Relaxed structures: Co5Ni2Ga

One point defect at a time was put into Co5Ni2Ga: Ni-on-Co antisite (site 1 of 3); Co-on-Ni antisite (site 1 of 2). The perfect cell has 32 atoms. Its lattice was held, and the atoms relaxed.

A neutral Ni-on-Co antisite (site 1 of 3) in Co5Ni2Ga (Amm2), 32-atom cell, spin-polarized, relaxed in r2SCAN:
{"group": "Cmm2", "cell": {"a": 8.118, "b": 9.841, "c": 8.798}, "sites": [["Co", "2b", 0, 0.5, 0.997], ["Co", "4e", 0, 0.1252, 0.2422], ["Co", "4e", 0, 0.1253, 0.7406], ["Co", "4e", 0, 0.2503, 0.4963], ["Co", "4e", 0, 0.3745, 0.242], ["Co", "4e", 0, 0.376, 0.7424], ["Co", "8f", 0.2493, 0.3771, 0.0906], ["Co", "8f", 0.2499, 0.3726, 0.5901], ["Ga", "4c", 0.25, 0.25, 0.8433], ["Ga", "4d", 0.2499, 0, 0.3446], ["Ni", "2a", 0, 0, 0.4976], ["Ni", "2a", 0, 0, 0.9938], ["Ni", "2b", 0, 0.5, 0.4978], ["Ni", "4c", 0.25, 0.25, 0.3368], ["Ni", "4d", 0.2485, 0, 0.8384], ["Ni", "4e", 0, 0.248, 0.998]]}

A neutral Ni-on-Co antisite (site 1 of 3) in Co5Ni2Ga (Amm2), 32-atom cell, spin-polarized, relaxed in PBEsol:
{"group": "Cmm2", "cell": {"a": 8.018, "b": 9.875, "c": 8.649}, "sites": [["Co", "2b", 0, 0.5, 0.9997], ["Co", "4e", 0, 0.1251, 0.2444], ["Co", "4e", 0, 0.1252, 0.7433], ["Co", "4e", 0, 0.2498, 0.4992], ["Co", "4e", 0, 0.3748, 0.2443], ["Co", "4e", 0, 0.3756, 0.7442], ["Co", "8f", 0.2491, 0.3768, 0.0881], ["Co", "8f", 0.2498, 0.3732, 0.5874], ["Ga", "4c", 0.25, 0.25, 0.8393], ["Ga", "4d", 0.2498, 0, 0.3395], ["Ni", "2a", 0, 0, 0.5011], ["Ni", "2a", 0, 0, 0.9971], ["Ni", "2b", 0, 0.5, 0.5007], ["Ni", "4c", 0.25, 0.25, 0.3366], ["Ni", "4d", 0.2499, 0, 0.8369], ["Ni", "4e", 0, 0.2492, 0.001]]}

A neutral Co-on-Ni antisite (site 1 of 2) in Co5Ni2Ga (Amm2), 32-atom cell, spin-polarized, relaxed in r2SCAN:
{"group": "Cmm2", "cell": {"a": 8.118, "b": 9.841, "c": 8.798}, "sites": [["Co", "2a", 0, 0, 0.4984], ["Co", "2a", 0, 0, 0.9974], ["Co", "2b", 0, 0.5, 0.996], ["Co", "4e", 0, 0.124, 0.743], ["Co", "4e", 0, 0.1252, 0.2456], ["Co", "4e", 0, 0.251, 0.496], ["Co", "4e", 0, 0.3736, 0.2413], ["Co", "4e", 0, 0.3754, 0.7427], ["Co", "8f", 0.2493, 0.1263, 0.5897], ["Co", "8f", 0.2497, 0.1227, 0.0898], ["Ga", "4c", 0.25, 0.25, 0.8444], ["Ga", "4d", 0.2462, 0.5, 0.3408], ["Ni", "2b", 0, 0.5, 0.4983], ["Ni", "4c", 0.25, 0.25, 0.3377], ["Ni", "4d", 0.2494, 0, 0.8363], ["Ni", "4e", 0, 0.2493, 0.9971]]}

A neutral Co-on-Ni antisite (site 1 of 2) in Co5Ni2Ga (Amm2), 32-atom cell, spin-polarized, relaxed in PBEsol:
{"group": "Cmm2", "cell": {"a": 8.018, "b": 9.875, "c": 8.649}, "sites": [["Co", "2a", 0, 0, 0.4999], ["Co", "2a", 0, 0, 0.9998], ["Co", "2b", 0, 0.5, 0.9997], ["Co", "4e", 0, 0.1249, 0.7448], ["Co", "4e", 0, 0.125, 0.2463], ["Co", "4e", 0, 0.2503, 0.4993], ["Co", "4e", 0, 0.374, 0.2443], ["Co", "4e", 0, 0.3751, 0.7449], ["Co", "8f", 0.2487, 0.1268, 0.5869], ["Co", "8f", 0.2497, 0.1233, 0.0872], ["Ga", "4c", 0.25, 0.25, 0.839], ["Ga", "4d", 0.2476, 0.5, 0.3382], ["Ni", "2b", 0, 0.5, 0.5018], ["Ni", "4c", 0.25, 0.25, 0.3362], ["Ni", "4d", 0.2499, 0, 0.8359], ["Ni", "4e", 0, 0.2501, 0.0014]]}
